Relaxed structures: Ag2ZnGeS4

In Ag2ZnGeS4, one Ge atom in 4 was replaced by Ga or In. All runs used one cell of 32 atoms, in which the atoms and the lattice relaxed.

Ag2ZnGeS4 (I-4), relaxed in PBEsol (VASP):
{"group": "I-4", "cell": {"a": 5.64, "c": 10.489}, "sites": [["Ag", "2b", 0, 0, 0.5], ["Ag", "2d", 0, 0.5, 0.75], ["Ge", "2a", 0, 0, 0], ["S", "8g", 0.2172, 0.242, 0.123], ["Zn", "2c", 0, 0.5, 0.25]]}

Ga substituting for Ge in Ag2ZnGeS4 (I-4), 1 in 4, relaxed in PBEsol (VASP):
{"group": "I-4", "cell": {"a": 7.971, "c": 20.979}, "sites": [["Ag", "4e", 0, 0, 0.2472], ["Ag", "4f", 0, 0.5, 0.0022], ["Ag", "8g", 0.2481, 0.7487, 0.1251], ["Ga", "2a", 0, 0, 0], ["Ge", "2b", 0, 0, 0.5], ["Ge", "2c", 0, 0.5, 0.25], ["Ge", "2d", 0, 0.5, 0.75], ["S", "8g", 0.0109, 0.2303, 0.5614], ["S", "8g", 0.012, 0.2331, 0.0622], ["S", "8g", 0.0122, 0.7327, 0.3101], ["S", "8g", 0.0134, 0.728, 0.8128], ["Zn", "8g", 0.2466, 0.7471, 0.3761]]}

In substituting for Ge in Ag2ZnGeS4 (I-4), 1 in 4, spin-polarized, relaxed in PBEsol (VASP):
{"group": "I-4", "cell": {"a": 7.972, "c": 21.312}, "sites": [["Ag", "4e", 0, 0, 0.2438], ["Ag", "4f", 0, 0.5, 0.5001], ["Ag", "8g", 0.2458, 0.7509, 0.6269], ["Ge", "2b", 0, 0, 0.5], ["Ge", "2c", 0, 0.5, 0.25], ["Ge", "2d", 0, 0.5, 0.75], ["In", "2a", 0, 0, 0], ["S", "8g", 0.0089, 0.736, 0.3075], ["S", "8g", 0.0112, 0.2479, 0.0676], ["S", "8g", 0.0127, 0.2297, 0.5616], ["S", "8g", 0.0157, 0.7256, 0.813], ["Zn", "8g", 0.24, 0.7498, 0.3739]]}
